Ag2Tl (Cmcm)

Ag2Tl was built from Ag2Al (Cmcm) by replacing Al by Tl.

r2SCAN: meta-GGA DFT (our DFT code), gave the structure
HSE06: hybrid DFT (our DFT code), relaxed for itself
PBEsol: plane-wave DFT (our DFT code), relaxed for itself
PET-OMAD-S: machine-learned potential, relaxed for itself

Computing times, on virtual CPUs of a shared AMD EPYC server
Method | k-points | One run
r2SCAN (our DFT code) | 9×9×9 | 96 s on 1 CPU
PBEsol (our DFT code) | 9×9×9 | 54 s on 1 CPU
OFR2 (VASP) | 9×9×9 | not given
r2SCAN+SOC (our DFT code) | 9×9×9 | 1.8 min on 2 CPUs
HSE06 (our DFT code) | 7×7×7 | 56 s on 6 CPUs
PET-OMAD-S | n/a | under 1 s on 1 CPU
One run is the wall time to compute the 6-atom cell from scratch, at fixed geometry with those k-points, plus any analysis of its bands, orbitals and charges, which differs between methods.

r2SCAN: This metal's shear constants change too much with the k-mesh or smearing to give. HSE06 tends to make a metal's bands too wide and its moments too large, so a GGA is often nearer to measurement. The density of states is a broadened average over interpolated bands, and can be 20% or more from the value at the Fermi level itself.

The crystal is orthorhombic (Cmcm). Its primitive cell in fractional coordinates:
a, b, c = 5.492, 5.492, 4.875 Å; α, β, γ = 90°, 90°, 57.25°
Tl 0.2995 0.7005 0.25
Tl 0.7005 0.2995 0.75
Ag 0.0192 0.3487 0.25
Ag 0.9808 0.6513 0.75
Ag 0.3487 0.0192 0.75
Ag 0.6513 0.9808 0.25

At 0 K, PBEsol finds no imaginary vibration at the zone centre. In r2SCAN it is unstable against its elements.

Formation energy (eV/atom): r2SCAN gives 0.090, HSE06 gives 0.061, PBEsol gives 0.081, PET-OMAD-S gives 0.091
Volume per atom (Å³): r2SCAN gives 20.61, HSE06 gives 20.73, PBEsol gives 19.55, PET-OMAD-S gives 19.53
Bulk modulus (GPa): r2SCAN gives 42, HSE06 gives 50, PBEsol gives 69, PET-OMAD-S gives 69
Density of states at E_F (states/eV per atom): r2SCAN gives 0.27, HSE06 gives 0.25, PBEsol gives 0.27
Shear modulus (GPa): HSE06 gives 17, PBEsol gives 20, PET-OMAD-S gives 15
Debye temperature from elasticity (K): HSE06 gives 150, PBEsol gives 160, PET-OMAD-S gives 141

It has no band gap in r2SCAN. It has none in HSE06 either.